Relaxed structures: BaZrSe3

In BaZrSe3, every Zr atom was replaced by Ti, Hf or Pb. Each began in the structure of BaZrSe3, and the atoms and the lattice relaxed within its symmetry.

BaZrSe3 (I4/mcm), relaxed in r2SCAN (VASP):
{"group": "I4/mcm", "cell": {"a": 7.269, "c": 10.775}, "sites": [["Ba", "4b", 0, 0.5, 0.25], ["Se", "4a", 0, 0, 0.25], ["Se", "8h", 0.1869, 0.3131, 0.5], ["Zr", "4c", 0, 0, 0]]}

BaTiSe3 (I4/mcm), unstable to distortion according to a learned potential, relaxed in PBEsol (VASP):
{"group": "I4/mcm", "cell": {"a": 6.885, "c": 10.417}, "sites": [["Ba", "4b", 0, 0.5, 0.25], ["Se", "4a", 0, 0, 0.25], ["Se", "8h", 0.1935, 0.3065, 0.5], ["Ti", "4c", 0, 0, 0]]}

BaHfSe3 (I4/mcm), relaxed in PBEsol (VASP):
{"group": "I4/mcm", "cell": {"a": 7.131, "c": 10.603}, "sites": [["Ba", "4b", 0, 0.5, 0.25], ["Hf", "4c", 0, 0, 0], ["Se", "4a", 0, 0, 0.25], ["Se", "8h", 0.1856, 0.3144, 0.5]]}

BaPbSe3 (I4/mcm), unstable to distortion according to a learned potential, relaxed in r2SCAN (VASP):
{"group": "I4/mcm", "cell": {"a": 7.339, "c": 12.403}, "sites": [["Ba", "4b", 0, 0.5, 0.25], ["Pb", "4c", 0, 0, 0], ["Se", "4a", 0, 0, 0.25], ["Se", "8h", 0.1149, 0.3851, 0.5]]}

BaPbSe3 (I4/mcm), unstable to distortion according to a learned potential, relaxed in PBEsol (VASP):
{"group": "I4/mcm", "cell": {"a": 7.248, "c": 12.195}, "sites": [["Ba", "4b", 0, 0.5, 0.25], ["Pb", "4c", 0, 0, 0], ["Se", "4a", 0, 0, 0.25], ["Se", "8h", 0.117, 0.383, 0.5]]}

BaTiSe3 (I4/mcm), held on the lattice of BaZrSe3, relaxed in r2SCAN (VASP):
{"group": "I4/mcm", "cell": {"a": 7.269, "c": 10.775}, "sites": [["Ba", "4b", 0, 0.5, 0.25], ["Se", "4a", 0, 0, 0.25], ["Se", "8h", 0.203, 0.297, 0.5], ["Ti", "4c", 0, 0, 0]]}

BaTiSe3 (I4/mcm), held on the lattice of BaZrSe3, relaxed in PBEsol (VASP):
{"group": "I4/mcm", "cell": {"a": 7.159, "c": 10.697}, "sites": [["Ba", "4b", 0, 0.5, 0.25], ["Se", "4a", 0, 0, 0.25], ["Se", "8h", 0.2001, 0.2999, 0.5], ["Ti", "4c", 0, 0, 0]]}
